Relaxed structures: Ti3Hf2C2N3

The amount of Cl in Ti3Hf2C2N3 was varied, by putting it in place of one N atom (site 1 of 3) in cells of 30 and 20 atoms. In each cell the atoms and the lattice relaxed.

Cl substituting for N (site 1 of 3) in Ti3Hf2C2N3 (R3m), 11.1% Cl, relaxed in PBEsol:
30
Lattice="4.7131 2.7226 0.0006 0 5.4452 0.0012 0 -1.8122 12.7191" pbc="T T T"
N 1.571 0.907 1.282
N 3.142 3.63 1.282
Cl 0 3.631 1.359
Ti 0 1.523 2.578
Ti 2.888 1.961 2.578
Ti 1.825 4.684 2.578
N 0 -0.032 3.739
N 1.543 2.74 3.739
N 3.17 5.463 3.74
Hf 0 3.629 5.049
Hf 1.571 0.908 5.154
Hf 3.142 3.631 5.154
C 0 1.819 6.428
C 3.143 1.815 6.426
C 1.57 4.538 6.427
Ti 0 -0.004 7.608
Ti 1.551 2.728 7.609
Ti 3.162 5.45 7.609
N 0 3.636 8.844
N 1.576 0.908 8.853
N 3.137 3.63 8.854
Hf 3.142 1.817 10.133
Hf 1.571 4.54 10.133
Hf 0 1.819 10.201
C 0 0.027 11.509
C 1.551 2.714 11.509
C 3.162 5.436 11.51
Ti 0 -1.592 12.667
Ti 1.76 0.801 12.669
Ti 2.953 3.524 12.67

Cl substituting for N (site 1 of 3) in Ti3Hf2C2N3 (R3m), 16.7% Cl, relaxed in PBEsol:
20
Lattice="1.5599 2.7019 0 3.1199 0 0 0 -1.8013 -26.4301" pbc="T T T"
Ti 1.56 0.901 -26.291
N 1.56 -0.901 -25.072
Ti 3.12 0 -23.94
N 1.56 0.901 -22.733
Hf 1.56 -0.901 -21.386
C 3.12 0 -20.055
Ti 1.56 0.901 -18.865
N 1.56 -0.901 -17.645
Hf 3.12 0 -16.307
C 1.56 0.901 -14.924
Ti 1.56 -0.901 -13.9
Cl 3.12 0 -11.915
Ti 1.56 0.901 -9.854
N 3.12 1.801 -8.881
Hf 3.12 0 -7.469
C 1.56 0.901 -6.128
Ti 3.12 1.801 -4.983
N 3.12 0 -3.718
Hf 1.56 0.901 -2.382
C 3.12 1.801 -1.068
